Relaxed structures: WMo3C4

In WMo3C4, one W atom in 4 was replaced by Ti, Nb or Ta. All runs used one cell of 32 atoms, in which the atoms and the lattice relaxed.

Ti substituting for W in WMo3C4 (Imm2), 1 in 4, relaxed in PBEsol:
{"group": "Fmm2", "cell": {"a": 5.791, "b": 22.454, "c": 10.029}, "sites": [["C", "8c", 0, 0.062, 0.3338], ["C", "8c", 0, 0.0636, 0.8327], ["C", "8c", 0, 0.1873, 0.8325], ["C", "8c", 0, 0.1878, 0.3331], ["C", "16e", 0.2483, 0.0636, 0.5833], ["C", "16e", 0.2492, 0.1875, 0.5839], ["Mo", "8c", 0, 0.1241, 0], ["Mo", "8c", 0, 0.125, 0.5007], ["Mo", "8c", 0, 0.2499, 0.0003], ["Mo", "8d", 0.2499, 0, 0.7506], ["Mo", "16e", 0.2489, 0.1247, 0.7496], ["Ti", "4a", 0, 0, 0.9996], ["W", "4a", 0, 0, 0.4998], ["W", "8b", 0.25, 0.25, 0.2497]]}

Nb substituting for W in WMo3C4 (Imm2), 1 in 4, relaxed in PBEsol:
{"group": "Fmm2", "cell": {"a": 5.799, "b": 22.522, "c": 10.042}, "sites": [["C", "8c", 0, 0.0623, 0.1661], ["C", "8c", 0, 0.0638, 0.6681], ["C", "8c", 0, 0.1875, 0.6674], ["C", "8c", 0, 0.1878, 0.1671], ["C", "16e", 0.2469, 0.0639, 0.9162], ["C", "16e", 0.2495, 0.1877, 0.9161], ["Mo", "8c", 0, 0.1253, 0.5], ["Mo", "8c", 0, 0.1254, 0.9996], ["Mo", "8c", 0, 0.25, 0.4997], ["Mo", "8d", 0.2499, 0, 0.7495], ["Mo", "16e", 0.2494, 0.125, 0.7502], ["Nb", "4a", 0, 0, 0.5002], ["W", "4a", 0, 0, 0.0002], ["W", "8b", 0.25, 0.25, 0.2503]]}

Ta substituting for W in WMo3C4 (Imm2), 1 in 4, relaxed in PBEsol:
{"group": "Fmm2", "cell": {"a": 5.799, "b": 22.523, "c": 10.042}, "sites": [["C", "8c", 0, 0.0624, 0.3339], ["C", "8c", 0, 0.0638, 0.8322], ["C", "8c", 0, 0.1876, 0.8326], ["C", "8c", 0, 0.1877, 0.3329], ["C", "16e", 0.2474, 0.0639, 0.5836], ["C", "16e", 0.2495, 0.1877, 0.5839], ["Mo", "8c", 0, 0.1253, 0.5005], ["Mo", "8c", 0, 0.1254, 0], ["Mo", "8c", 0, 0.25, 0.5003], ["Mo", "8d", 0.2498, 0, 0.2506], ["Mo", "16e", 0.2493, 0.125, 0.7498], ["Ta", "4a", 0, 0, 0.9998], ["W", "4a", 0, 0, 0.4995], ["W", "8b", 0.25, 0.25, 0.2497]]}
